Crystal record: Ga2GeTe (Pmn21)

This crystal was modelled from Ga2GeTe (I-42d) by rearranging the Ge and Te atoms into a pattern of space group Pc.

How was it computed?
We optimised the atoms and lattice with plane-wave r2SCAN in VASP, keeping the symmetry. We then ran the hybrid HSE06 (VASP) on the result. For comparison we relaxed it with PBEsol (GPAW).

Computing times, on virtual CPUs of a shared Intel Xeon server
Method | k-points | One run
r2SCAN (VASP) | 5×5×4 | not given
r2SCAN (GPAW) | 5×5×4 | 10 min on 8 CPUs
PBEsol (GPAW) | 5×5×4 | 3.1 min on 4 CPUs
HSE06 (VASP) | 3×3×2 | not given
One run is the wall time to compute the 16-atom cell from scratch, at fixed geometry with those k-points, plus any analysis of its bands, orbitals and charges, which differs between methods.

Spin-orbit coupling is left out of the properties listed below, though the crystal holds Te. The density of states is a broadened average over interpolated bands, and can be 20% or more from the value at the Fermi level itself.

Where are the atoms?
The crystal is orthorhombic (Pmn21). Its 16-atom cell in POSCAR format:
Ga2GeTe
1.0
-2.984 2.984 5.9527
2.984 -2.984 5.9527
6.0103 6.0103 0
Ga Ge Te
8 4 4
Direct
0.359 0.359 0.2202
0.8897 0.8897 0.7798
0.359 0.859 0.0298
0.8897 0.3897 0.4702
0.859 0.859 0.2202
0.3897 0.3897 0.7798
0.3897 0.8897 0.4702
0.859 0.359 0.0298
0.5055 0.0055 0.2361
0.0055 0.0055 0.0139
0.0055 0.5055 0.2361
0.5055 0.5055 0.0139
0.9958 0.4958 0.754
0.4958 0.4958 0.496
0.4958 0.9958 0.754
0.9958 0.9958 0.496

What does the calculation predict?
Band gap (eV): r2SCAN gives 0.06, HSE06 gives 0.40, PBEsol gives 0.00
Formation energy (eV/atom): r2SCAN gives −0.201, PBEsol gives −0.125
Volume per atom (Å³): r2SCAN gives 26.69, PBEsol gives 26.61
Density of states within 0.4 eV of E_F (states/eV per atom): PBEsol gives 0.07

The r2SCAN gap is so narrow that the bands may be crossed or inverted.

What is known of its stability?
At 0 K, the machine-learned potential MACE-MPA-0 finds no imaginary vibration at the zone centre. In r2SCAN another ordering, of space group Fdd2, lies 41 meV/atom lower.